Tetragonal CdInTeO from first principles

This crystal was built from CdInTeS (P4/mmm; itself made from InTe by substitution) by replacing S by O.

Structure relaxed by PBEsol in the program VASP. Relaxed separately: the machine-learned potential MACE-MPA-0.

Computing times, on virtual CPUs of a shared server
Method | k-points | One run
PBEsol (VASP) | 9×9×6 | 62 s on 1 CPU
MACE-MPA-0 | n/a | under 1 s on 1 CPU
One run is the wall time to compute the 4-atom cell from scratch, at fixed geometry with those k-points, plus any analysis of its bands, orbitals and charges, which differs between methods.

A machine-learned potential finds that this structure, once disturbed, distorts and gains at least 440 meV per atom. The density of states is a broadened average over interpolated bands, and can be 20% or more from the value at the Fermi level itself. The Fermi velocity is from interpolated bands, which at times puts it 10 to 20% too low.

Property | Method and value
Formation energy (eV/atom) | PBEsol gives −0.162, MACE-MPA-0 gives −0.245
Volume per atom (Å³) | PBEsol gives 21.98, MACE-MPA-0 gives 22.95
Bulk modulus (GPa) | MACE-MPA-0 gives 52
Density of states at E_F (states/eV per atom) | PBEsol gives 0.21
Mean Fermi velocity (10⁵ m/s) | PBEsol gives 9.7

It has no band gap in PBEsol.

At 0 K, MACE-MPA-0 finds it unstable, with imaginary vibration at the zone centre (down to 246i cm⁻¹).

The crystal is tetragonal (P4/mmm). Its primitive cell in fractional coordinates:
a, b, c = 4.045, 4.045, 5.373 Å; α, β, γ = 90°, 90°, 90°
O 0 0 0.5
Cd 0.5 0.5 0.5
In 0 0 0
Te 0.5 0.5 0